Relaxed structures: NiSi

In NiSi, every Ni atom was replaced by Ru or Ir. Each began in the structure of NiSi, and the atoms and the lattice relaxed within its symmetry.

NiSi (Pmmn), relaxed in MS-B86bl (VASP):
{"group": "Pmmn", "origin": 2, "cell": {"a": 2.988, "b": 3.246, "c": 4.689}, "sites": [["Ni", "2a", 0.25, 0.25, 0.8439], ["Si", "2a", 0.25, 0.25, 0.3421]]}

RuSi (Pmmn), relaxed in r2SCAN (VASP):
{"group": "Pmmn", "origin": 2, "cell": {"a": 3.083, "b": 3.092, "c": 5.533}, "sites": [["Ru", "2a", 0.25, 0.25, 0.8119], ["Si", "2a", 0.25, 0.25, 0.3678]]}

RuSi (started in Pmmn), relaxed in PBEsol (VASP):
{"group": "P4/nmm", "origin": 2, "cell": {"a": 3.078, "c": 5.503}, "sites": [["Ru", "2c", 0.25, 0.25, 0.8151], ["Si", "2c", 0.25, 0.25, 0.3667]]}

RuSi (Pmmn), relaxed in MS-B86bl (VASP):
{"group": "Pmmn", "origin": 2, "cell": {"a": 3.076, "b": 3.087, "c": 5.539}, "sites": [["Ru", "2a", 0.25, 0.25, 0.8145], ["Si", "2a", 0.25, 0.25, 0.367]]}

IrSi (Pmmn), relaxed in r2SCAN (VASP):
{"group": "Pmmn", "origin": 2, "cell": {"a": 2.863, "b": 3.672, "c": 5.183}, "sites": [["Ir", "2a", 0.25, 0.25, 0.8107], ["Si", "2a", 0.25, 0.25, 0.3419]]}

IrSi (Pmmn), relaxed in PBEsol (VASP):
{"group": "Pmmn", "origin": 2, "cell": {"a": 2.846, "b": 3.678, "c": 5.148}, "sites": [["Ir", "2a", 0.25, 0.25, 0.8143], ["Si", "2a", 0.25, 0.25, 0.3417]]}

IrSi (Pmmn), relaxed in MS-B86bl (VASP):
{"group": "Pmmn", "origin": 2, "cell": {"a": 2.838, "b": 3.685, "c": 5.14}, "sites": [["Ir", "2a", 0.25, 0.25, 0.8159], ["Si", "2a", 0.25, 0.25, 0.3417]]}

IrSi (Pmmn), held on the lattice of NiSi, relaxed in r2SCAN (VASP):
{"group": "Pmmn", "origin": 2, "cell": {"a": 2.969, "b": 3.266, "c": 4.668}, "sites": [["Ir", "2a", 0.25, 0.25, 0.8264], ["Si", "2a", 0.25, 0.25, 0.3493]]}

IrSi (Pmmn), held on the lattice of NiSi, relaxed in PBEsol (VASP):
{"group": "Pmmn", "origin": 2, "cell": {"a": 2.964, "b": 3.263, "c": 4.677}, "sites": [["Ir", "2a", 0.25, 0.25, 0.8275], ["Si", "2a", 0.25, 0.25, 0.3495]]}

IrSi (Pmmn), held on the lattice of NiSi, relaxed in MS-B86bl (VASP):
{"group": "Pmmn", "origin": 2, "cell": {"a": 2.988, "b": 3.246, "c": 4.689}, "sites": [["Ir", "2a", 0.25, 0.25, 0.8282], ["Si", "2a", 0.25, 0.25, 0.3497]]}
